Relaxed structures: PbHfO3

In PbHfO3, every Pb atom was replaced by Ge or Sn. Each began in the structure of PbHfO3, and the atoms and the lattice relaxed within its symmetry.

PbHfO3 (P21/m), relaxed in r2SCAN (VASP):
{"group": "P2_1/m", "cell": {"a": 5.341, "b": 3.427, "c": 8.306, "beta": 101.8}, "sites": [["Hf", "2e", 0.2305, 0.75, 0.9183], ["O", "2e", 0.0394, 0.75, 0.1116], ["O", "2e", 0.0707, 0.75, 0.6551], ["O", "2e", 0.4436, 0.25, 0.8846], ["Pb", "2e", 0.2179, 0.75, 0.3896]]}

PbHfO3 (P21/m), relaxed in PBEsol (VASP):
{"group": "P2_1/m", "cell": {"a": 5.322, "b": 3.416, "c": 8.258, "beta": 102.1}, "sites": [["Hf", "2e", 0.2305, 0.75, 0.9188], ["O", "2e", 0.0384, 0.75, 0.1122], ["O", "2e", 0.0705, 0.75, 0.6538], ["O", "2e", 0.4444, 0.25, 0.8831], ["Pb", "2e", 0.2201, 0.75, 0.3924]]}

GeHfO3 (P21/m), relaxed in r2SCAN (VASP):
{"group": "P2_1/m", "cell": {"a": 5.398, "b": 3.32, "c": 7.801, "beta": 106.79}, "sites": [["Ge", "2e", 0.1999, 0.75, 0.4138], ["Hf", "2e", 0.2229, 0.75, 0.919], ["O", "2e", 0.0297, 0.75, 0.6334], ["O", "2e", 0.0596, 0.75, 0.1305], ["O", "2e", 0.4238, 0.25, 0.8734]]}

GeHfO3 (P21/m), relaxed in PBEsol (VASP):
{"group": "P2_1/m", "cell": {"a": 5.365, "b": 3.317, "c": 7.804, "beta": 107.38}, "sites": [["Ge", "2e", 0.2041, 0.75, 0.4169], ["Hf", "2e", 0.222, 0.75, 0.9196], ["O", "2e", 0.0296, 0.75, 0.6329], ["O", "2e", 0.0609, 0.75, 0.1311], ["O", "2e", 0.4234, 0.25, 0.8724]]}

SnHfO3 (P21/m), relaxed in r2SCAN (VASP):
{"group": "P2_1/m", "cell": {"a": 5.379, "b": 3.388, "c": 8.072, "beta": 103.53}, "sites": [["Hf", "2e", 0.2285, 0.75, 0.9186], ["O", "2e", 0.0489, 0.75, 0.1197], ["O", "2e", 0.0559, 0.75, 0.6443], ["O", "2e", 0.4338, 0.25, 0.8818], ["Sn", "2e", 0.2146, 0.75, 0.4011]]}

SnHfO3 (P21/m), relaxed in PBEsol (VASP):
{"group": "P2_1/m", "cell": {"a": 5.347, "b": 3.376, "c": 8.054, "beta": 103.7}, "sites": [["Hf", "2e", 0.2285, 0.75, 0.9188], ["O", "2e", 0.0476, 0.75, 0.1199], ["O", "2e", 0.0574, 0.75, 0.6441], ["O", "2e", 0.4361, 0.25, 0.8801], ["Sn", "2e", 0.2175, 0.75, 0.4027]]}

SnHfO3 (P21/m), held on the lattice of PbHfO3, relaxed in r2SCAN (VASP):
{"group": "P2_1/m", "cell": {"a": 5.341, "b": 3.427, "c": 8.307, "beta": 101.79}, "sites": [["Hf", "2e", 0.2301, 0.75, 0.9186], ["O", "2e", 0.049, 0.75, 0.1166], ["O", "2e", 0.0599, 0.75, 0.6504], ["O", "2e", 0.4357, 0.25, 0.8879], ["Sn", "2e", 0.2054, 0.75, 0.3888]]}

SnHfO3 (P21/m), held on the lattice of PbHfO3, relaxed in PBEsol (VASP):
{"group": "P2_1/m", "cell": {"a": 5.322, "b": 3.416, "c": 8.258, "beta": 102.11}, "sites": [["Hf", "2e", 0.23, 0.75, 0.9191], ["O", "2e", 0.0471, 0.75, 0.1171], ["O", "2e", 0.0612, 0.75, 0.6487], ["O", "2e", 0.4377, 0.25, 0.886], ["Sn", "2e", 0.2088, 0.75, 0.3929]]}
